Relaxed structures: ZrPtS4

A uniaxial stress strained ZrPtS4 along [001]. Positive strain is tensile. Indices refer to the conventional cell of the ordered crystal (P2/m). On the hexagonal axes of the simpler crystal in which Zr and Pt aren't told apart, [001] is of the type <10-10>. The atoms and the rest of the lattice relaxed, so that the only stress is the imposed one.

ZrPtS4 (P2/m), -1% uniaxial strain along [001], relaxed in r2SCAN+D3(BJ) (our DFT code):
{"group": "P2/m", "cell": {"a": 5.794, "b": 3.621, "c": 5.868, "beta": 92.48}, "sites": [["Pt", "1f", 0, 0.5, 0.5], ["S", "2m", 0.2403, 0, 0.6463], ["S", "2n", 0.258, 0.5, 0.1833], ["Zr", "1a", 0, 0, 0]]}

ZrPtS4 (P2/m), -1% uniaxial strain along [001], relaxed in rVV10 (our DFT code):
{"group": "P2/m", "cell": {"a": 5.769, "b": 3.676, "c": 5.95, "beta": 92.5}, "sites": [["Pt", "1f", 0, 0.5, 0.5], ["S", "2m", 0.2458, 0, 0.6489], ["S", "2n", 0.2627, 0.5, 0.1806], ["Zr", "1a", 0, 0, 0]]}

ZrPtS4 (P2/m), -1% uniaxial strain along [001], relaxed in HSE06+D3 (VASP):
{"group": "P2/m", "cell": {"a": 5.855, "b": 3.602, "c": 5.928, "beta": 92.1}, "sites": [["Pt", "1e", 0.5, 0.5, 0], ["S", "2m", 0.3563, 0, 0.7672], ["S", "2n", 0.1832, 0.5, 0.2504], ["Zr", "1a", 0, 0, 0]]}

ZrPtS4 (P2/m), -0.5% uniaxial strain along [001], relaxed in r2SCAN+D3(BJ) (our DFT code):
{"group": "P2/m", "cell": {"a": 5.786, "b": 3.618, "c": 5.897, "beta": 92.31}, "sites": [["Pt", "1f", 0, 0.5, 0.5], ["S", "2m", 0.2399, 0, 0.6463], ["S", "2n", 0.2576, 0.5, 0.1834], ["Zr", "1a", 0, 0, 0]]}

ZrPtS4 (P2/m), -0.5% uniaxial strain along [001], relaxed in rVV10 (our DFT code):
{"group": "P2/m", "cell": {"a": 5.758, "b": 3.673, "c": 5.98, "beta": 92.34}, "sites": [["Pt", "1f", 0, 0.5, 0.5], ["S", "2m", 0.2455, 0, 0.6489], ["S", "2n", 0.2624, 0.5, 0.1807], ["Zr", "1a", 0, 0, 0]]}

ZrPtS4 (P2/m), -0.5% uniaxial strain along [001], relaxed in HSE06+D3 (VASP):
{"group": "P2/m", "cell": {"a": 5.884, "b": 3.6, "c": 5.92, "beta": 91.94}, "sites": [["Pt", "1e", 0.5, 0.5, 0], ["S", "2m", 0.3563, 0, 0.7675], ["S", "2n", 0.1833, 0.5, 0.2499], ["Zr", "1a", 0, 0, 0]]}

ZrPtS4 (P2/m), +0.5% uniaxial strain along [001], relaxed in r2SCAN+D3(BJ) (our DFT code):
{"group": "P2/m", "cell": {"a": 5.767, "b": 3.614, "c": 5.956, "beta": 92.01}, "sites": [["Pt", "1f", 0, 0.5, 0.5], ["S", "2m", 0.2392, 0, 0.6463], ["S", "2n", 0.2568, 0.5, 0.1836], ["Zr", "1a", 0, 0, 0]]}

ZrPtS4 (P2/m), +0.5% uniaxial strain along [001], relaxed in rVV10 (our DFT code):
{"group": "P2/m", "cell": {"a": 5.736, "b": 3.668, "c": 6.041, "beta": 92.03}, "sites": [["Pt", "1f", 0, 0.5, 0.5], ["S", "2m", 0.245, 0, 0.649], ["S", "2n", 0.2618, 0.5, 0.1809], ["Zr", "1a", 0, 0, 0]]}

ZrPtS4 (P2/m), +0.5% uniaxial strain along [001], relaxed in HSE06+D3 (VASP):
{"group": "P2/m", "cell": {"a": 5.902, "b": 3.596, "c": 5.944, "beta": 91.68}, "sites": [["Pt", "1f", 0, 0.5, 0.5], ["S", "2m", 0.2317, 0, 0.6439], ["S", "2n", 0.249, 0.5, 0.1838], ["Zr", "1a", 0, 0, 0]]}

ZrPtS4 (P2/m), +1% uniaxial strain along [001], relaxed in r2SCAN+D3(BJ) (our DFT code):
{"group": "P2/m", "cell": {"a": 5.758, "b": 3.611, "c": 5.986, "beta": 91.86}, "sites": [["Pt", "1f", 0, 0.5, 0.5], ["S", "2m", 0.2389, 0, 0.6463], ["S", "2n", 0.2563, 0.5, 0.1838], ["Zr", "1a", 0, 0, 0]]}

ZrPtS4 (P2/m), +1% uniaxial strain along [001], relaxed in rVV10 (our DFT code):
{"group": "P2/m", "cell": {"a": 5.725, "b": 3.666, "c": 6.071, "beta": 91.89}, "sites": [["Pt", "1f", 0, 0.5, 0.5], ["S", "2m", 0.2447, 0, 0.649], ["S", "2n", 0.2615, 0.5, 0.1811], ["Zr", "1a", 0, 0, 0]]}

ZrPtS4 (P2/m), +1% uniaxial strain along [001], relaxed in HSE06+D3 (VASP):
{"group": "P2/m", "cell": {"a": 5.893, "b": 3.594, "c": 5.973, "beta": 91.56}, "sites": [["Pt", "1f", 0, 0.5, 0.5], ["S", "2m", 0.2314, 0, 0.6441], ["S", "2n", 0.2485, 0.5, 0.1841], ["Zr", "1a", 0, 0, 0]]}

ZrPtS4 (P2/m), +1% uniaxial strain along [001], other dimensions held, relaxed in r2SCAN+D3(BJ) (our DFT code):
{"group": "P2/m", "cell": {"a": 5.777, "b": 3.616, "c": 5.986, "beta": 92.18}, "sites": [["Pt", "1f", 0, 0.5, 0.5], ["S", "2m", 0.2381, 0, 0.6474], ["S", "2n", 0.2554, 0.5, 0.1851], ["Zr", "1a", 0, 0, 0]]}

ZrPtS4 (P2/m), +1% uniaxial strain along [001], other dimensions held, relaxed in rVV10 (our DFT code):
{"group": "P2/m", "cell": {"a": 5.748, "b": 3.671, "c": 6.071, "beta": 92.2}, "sites": [["Pt", "1f", 0, 0.5, 0.5], ["S", "2m", 0.2438, 0, 0.65], ["S", "2n", 0.2603, 0.5, 0.1823], ["Zr", "1a", 0, 0, 0]]}

ZrPtS4 (P2/m), +1% uniaxial strain along [001], other dimensions held, relaxed in HSE06+D3 (VASP):
{"group": "P2/m", "cell": {"a": 5.911, "b": 3.598, "c": 5.973, "beta": 91.84}, "sites": [["Pt", "1f", 0, 0.5, 0.5], ["S", "2m", 0.2307, 0, 0.645], ["S", "2n", 0.2477, 0.5, 0.1852], ["Zr", "1a", 0, 0, 0]]}
